Relaxed structures: Mg4Cu8Si4S4SbTe11

A second Sb atom was put on Te sites at different distances from the first, in Sb-doped MgCu2SiSTe3. All runs used one cell of 32 atoms, in which the atoms and the lattice relaxed.

Mg4Cu8Si4S4SbTe11 (Cm), relaxed in r2SCAN:
{"group": "Cm", "cell": {"a": 13.96, "b": 16.86, "c": 8.427, "beta": 125.73}, "sites": [["Cu", "4b", 0.0004, 0.3873, 0.9978], ["Cu", "4b", 0.0013, 0.363, 0.5005], ["Cu", "4b", 0.0015, 0.1118, 0.0008], ["Cu", "4b", 0.4962, 0.3639, 0.4985], ["Mg", "2a", 0.2732, 0, 0.5436], ["Mg", "2a", 0.2798, 0.5, 0.5448], ["Mg", "4b", 0.2776, 0.2517, 0.0462], ["S", "2a", 0.3869, 0, 0.9076], ["S", "2a", 0.387, 0.5, 0.9038], ["S", "4b", 0.3878, 0.2492, 0.4094], ["Sb", "2a", 0.4041, 0.5, 0.3768], ["Si", "2a", 0.2672, 0, 0.9959], ["Si", "2a", 0.2736, 0.5, 0.0059], ["Si", "4b", 0.2662, 0.25, 0.4945], ["Te", "2a", 0.3967, 0, 0.3687], ["Te", "4b", 0.1259, 0.1321, 0.3739], ["Te", "4b", 0.129, 0.3685, 0.3719], ["Te", "4b", 0.1307, 0.3831, 0.8736], ["Te", "4b", 0.1314, 0.1188, 0.877], ["Te", "4b", 0.3976, 0.2503, 0.8666]]}

Mg4Cu8Si4S4SbTe11 (Cm), relaxed in PBEsol:
{"group": "Cm", "cell": {"a": 13.812, "b": 16.75, "c": 8.402, "beta": 125.94}, "sites": [["Cu", "4b", 0.0007, 0.1118, 0.0013], ["Cu", "4b", 0.0011, 0.3633, 0.5001], ["Cu", "4b", 0.4961, 0.3627, 0.5014], ["Cu", "4b", 0.4998, 0.1126, 0.9974], ["Mg", "2a", 0.274, 0, 0.5451], ["Mg", "2a", 0.2827, 0.5, 0.5452], ["Mg", "4b", 0.2799, 0.2521, 0.0483], ["S", "2a", 0.3887, 0.5, 0.9043], ["S", "2a", 0.3891, 0, 0.9094], ["S", "4b", 0.3901, 0.2486, 0.4113], ["Sb", "2a", 0.4078, 0.5, 0.3773], ["Si", "2a", 0.2666, 0, 0.9949], ["Si", "2a", 0.2732, 0.5, 0.0047], ["Si", "4b", 0.2652, 0.2497, 0.493], ["Te", "2a", 0.3977, 0, 0.3694], ["Te", "4b", 0.1226, 0.1315, 0.3721], ["Te", "4b", 0.1272, 0.3693, 0.3696], ["Te", "4b", 0.1285, 0.3828, 0.8712], ["Te", "4b", 0.1294, 0.1197, 0.8762], ["Te", "4b", 0.3993, 0.2503, 0.8671]]}

Mg2Cu4Si2S2SbTe5 (P1), close pair, relaxed in r2SCAN:
32
Lattice="8.403 -0.0772 0.0551 -4.1269 8.5266 5.713 -3.9728 -8.3528 5.5658" pbc="T T T"
Sb 4.544 -0.051 1.067
S -0.061 0.003 1.279
Mg 2.08 0.092 2.484
Si -1.832 0.085 2.57
Te 2.315 -2.184 4.128
Te -1.921 -1.901 4.147
Te -1.931 2.05 4.188
Te 2.229 2.238 4.249
Sb 2.318 -6.37 4.303
Te 2.202 6.187 4.296
Cu -3.94 -6.44 5.586
Cu 0.205 -2.238 5.584
Cu 0.157 -6.08 5.678
Cu 4.363 -1.899 5.67
Cu 4.343 1.933 5.687
Cu 0.112 2.387 5.72
Cu -4.103 6.632 5.705
Cu 0.092 6.173 5.766
Te -3.698 -4.133 6.76
Te 0.409 0.044 6.838
S 0.061 -4.129 6.892
S -4.207 0.089 6.882
Te -3.842 4.303 6.85
S -0.116 4.255 7.02
Mg 2.215 -4.163 8.155
Si -5.909 0.119 8.243
Mg -2.089 0.066 8.209
Mg 2.06 4.357 8.206
Si -1.646 -4.12 8.272
Si -1.836 4.229 8.431
Te -5.977 -1.866 9.798
Te -5.999 2.164 9.776

Mg2Cu4Si2S2SbTe5 (P1), close pair, relaxed in PBEsol:
32
Lattice="8.3816 -0.0903 0.0643 -4.1234 8.4855 5.64 -3.9423 -8.2815 5.4679" pbc="T T T"
Sb 4.571 -0.064 1.005
S -0.045 -0.015 1.247
Mg 2.114 0.129 2.4
Si -1.816 0.096 2.537
Te 2.325 -2.142 4.066
Te -1.91 -1.883 4.113
Te -1.92 2.058 4.149
Te 2.221 2.218 4.223
Sb 2.32 -6.336 4.3
Te 2.184 6.163 4.278
Cu -3.889 -6.402 5.512
Cu 0.221 -2.205 5.489
Cu 0.134 -6.013 5.609
Cu 4.348 -1.891 5.596
Cu 4.334 1.912 5.611
Cu -4.112 6.595 5.641
Cu 0.11 2.377 5.658
Cu 0.063 6.107 5.681
Te -3.662 -4.099 6.631
Te 0.419 0.049 6.731
Te -3.827 4.276 6.738
S 0.076 -4.078 6.758
S -4.182 0.097 6.75
S -0.13 4.227 6.917
Mg 2.226 -4.123 8.001
Si -5.878 0.143 8.124
Mg -2.079 0.107 8.083
Mg 2.048 4.363 8.067
Si -1.619 -4.067 8.154
Si -1.842 4.208 8.34
Te -5.971 2.192 9.64
Te -5.959 -1.843 9.675

Mg2Cu4Si2S2SbTe5 (P1), middle pair, relaxed in r2SCAN:
32
Lattice="8.3747 0.0366 0.0108 -4.0291 8.3954 5.654 -4.1026 -8.482 5.7299" pbc="T T T"
Sb 4.457 0.038 1.116
S -0.108 -0.012 1.275
Mg 2.02 -0.093 2.491
Si -1.866 0.006 2.618
Te -1.958 -2.008 4.199
Sb -1.941 1.989 4.217
Te 2.271 2.185 4.183
Te 2.216 6.224 4.247
Te 2.189 -6.214 4.271
Te 2.214 -2.247 4.266
Cu -4.083 -6.605 5.719
Cu 0.085 -2.35 5.709
Cu -4.044 -1.938 5.688
Cu -4.012 1.857 5.684
Cu 0.157 2.304 5.659
Cu 0.104 6.114 5.709
Cu 4.348 6.541 5.65
Cu 0.097 -6.182 5.76
Te -3.763 4.195 6.843
Te -3.809 -4.258 6.861
Te 0.372 -0.019 6.858
S -0.071 -4.24 6.992
S -4.231 -0.047 6.982
S 0.005 4.196 6.973
Mg 2.148 4.204 8.245
Mg 2.091 -4.292 8.258
Si -5.939 -0.062 8.35
Mg -2.094 -0.043 8.259
Si -1.711 4.167 8.349
Si -1.77 -4.259 8.365
Te -6.043 -2.062 9.889
Te -6.023 1.937 9.885

Mg2Cu4Si2S2SbTe5 (P1), middle pair, relaxed in PBEsol:
32
Lattice="8.3488 0.047 0.0244 -3.9966 8.3295 5.5682 -4.0911 -8.4344 5.6557" pbc="T T T"
Sb 4.476 0.052 1.072
S -0.101 -0.009 1.236
Mg 2.035 -0.109 2.418
Si -1.849 0.007 2.592
Te 2.29 2.151 4.134
Te 2.214 -2.219 4.238
Te -1.945 -2.008 4.158
Sb -1.915 1.974 4.204
Te 2.202 6.197 4.233
Te 2.178 -6.186 4.254
Cu 0.088 -2.328 5.641
Cu -4.027 -1.934 5.612
Cu -4.005 1.837 5.628
Cu 0.201 2.286 5.596
Cu 4.34 6.5 5.579
Cu -4.078 -6.566 5.653
Cu 0.081 -6.116 5.684
Cu 0.089 6.064 5.65
Te -3.725 4.161 6.726
Te -3.784 -4.235 6.752
Te 0.386 -0.017 6.755
S -0.063 -4.204 6.878
S -4.209 -0.057 6.858
S 0.023 4.159 6.854
Mg 2.086 -4.294 8.137
Mg -2.082 -0.058 8.13
Mg 2.156 4.166 8.115
Si -5.909 -0.085 8.241
Si -1.683 4.126 8.244
Si -1.755 -4.232 8.269
Te -6.018 -2.088 9.77
Te -5.991 1.916 9.772

Mg2Cu4Si2S2SbTe5 (P1), far pair, relaxed in r2SCAN:
32
Lattice="8.4452 -0.0006 0.0333 -4.0856 8.4115 5.6484 -4.0844 -8.41 5.647" pbc="T T T"
Sb 4.476 -0.014 1.119
S -0.118 0.008 1.279
Mg 2.029 -0.029 2.509
Si 6.541 -0.004 2.603
Te 2.244 -6.179 4.232
Te 2.304 -2.233 4.21
Te -1.919 -1.971 4.194
Te -1.979 1.974 4.216
Te 2.274 2.208 4.201
Te 2.231 6.205 4.224
Cu 4.37 -6.527 5.649
Cu -4.04 -1.896 5.638
Cu 0.146 2.322 5.633
Cu 0.139 -6.134 5.701
Cu 0.183 -2.308 5.654
Cu -4.084 1.93 5.685
Cu 0.129 6.108 5.685
Cu -4.095 6.509 5.668
Te -3.811 -4.212 6.822
Te 0.411 0.008 6.839
Sb -3.832 4.219 6.751
S -0.013 -4.2 6.939
S -4.236 -0.005 6.923
S 0.018 4.197 6.944
Mg 2.134 -4.231 8.222
Mg -2.089 0.028 8.205
Si -1.768 4.21 8.234
Mg 2.166 4.237 8.173
Si -1.734 -4.205 8.298
Si -5.958 0.001 8.282
Te -6.033 1.999 9.831
Te -6.076 -1.999 9.855

Mg2Cu4Si2S2SbTe5 (P1), far pair, relaxed in PBEsol:
32
Lattice="8.4228 -0.0003 0.0437 -4.0673 8.3516 5.57 -4.0666 -8.3507 5.5691" pbc="T T T"
Sb 4.489 -0.013 1.077
S -0.109 0.017 1.245
Mg 2.042 -0.034 2.448
Si 6.532 0 2.585
Te 2.238 -6.142 4.214
Te 2.318 -2.209 4.181
Te -1.893 -1.966 4.159
Te -1.973 1.967 4.192
Te 2.271 2.179 4.169
Te 2.213 6.177 4.206
Cu 4.362 -6.476 5.586
Cu 0.127 -6.071 5.629
Cu 0.201 -2.29 5.586
Cu -4.011 -1.885 5.564
Cu -4.084 1.896 5.607
Cu 0.15 2.3 5.565
Cu 0.107 6.044 5.613
Cu 4.318 6.483 5.634
Sb -3.79 4.189 6.624
Te -3.789 -4.182 6.716
Te 0.422 0.007 6.738
S -0.004 -4.163 6.826
S -4.216 -0.012 6.804
S 0.035 4.159 6.837
Mg 2.186 4.211 8.04
Mg 2.132 -4.208 8.101
Mg -2.08 0.033 8.079
Si -1.747 4.176 8.133
Si -1.719 -4.169 8.199
Si -5.93 -0.005 8.177
Te -6.007 1.997 9.716
Te -6.065 -2.001 9.754
